Trigonal CuBaGaF6 from first principles

CuBaGaF6 was derived from LiBaGaF6 (P-31c; itself made from LiCaAlF6 by substitution) by rearranging the Li and Ga atoms into a pattern of space group P312, then replacing Li by Cu.

How was it computed?
PBE: plane-wave DFT (VASP), gave the structure
PET-MAD-S 1.6: machine-learned potential, relaxed for itself
r2SCAN+D3(BJ): meta-GGA DFT (GPAW), at the PBE geometry

Computing times, on virtual CPUs of a shared server
Method | k-points | One run
PBE (VASP) | 6×6×5 | not given
r2SCAN+D3(BJ) (GPAW) | 6×6×5 | 6.6 min on 2 CPUs
PET-MAD-S 1.6 | n/a | under 1 s on 1 CPU
One run is the wall time to compute the 9-atom cell from scratch, at fixed geometry with those k-points, plus any analysis of its bands, orbitals and charges, which differs between methods.

A machine-learned potential finds that this structure, once disturbed, distorts and gains at least 15 meV per atom.

Where are the atoms?
The crystal is trigonal (P312). Its primitive cell in extended XYZ format, in Å:
9
Lattice="0 5.6283 0 0 -2.8142 -4.8743 -5.4557 0 0" pbc="T T T"
Cu -2.728 0 -3.25
Ga -2.728 2.814 -1.625
F -3.833 1.228 -1.696
F -3.833 3.546 -0.215
F -3.833 3.669 -2.963
F -1.622 4.4 -1.696
F -1.622 1.959 -2.963
F -1.622 2.083 -0.215
Ba 0 0 0

Ba has 6 F at 2.65 Å; Ga has 6 F at 1.93 Å; Cu has 6 F at 2.27 Å.

What does the calculation predict?
Property | PBE | PET-MAD-S 1.6 | r2SCAN+D3(BJ)
Band gap (eV) | 0.52 | n/a | 0.82
Formation energy (eV/atom) | −2.651 | −2.950 | n/a
Volume per atom (Å³) | 16.63 | 15.88 | n/a
Bulk modulus (GPa) | n/a | 60 | n/a
Highest TO phonon at Γ (cm⁻¹) | 489 | 531 | n/a

In PBE the gap is nearly direct; the valence edge is mainly Cu d.

What is known of its stability?
At 0 K, PBE finds it unstable, with imaginary vibration at the zone centre (down to 44i cm⁻¹).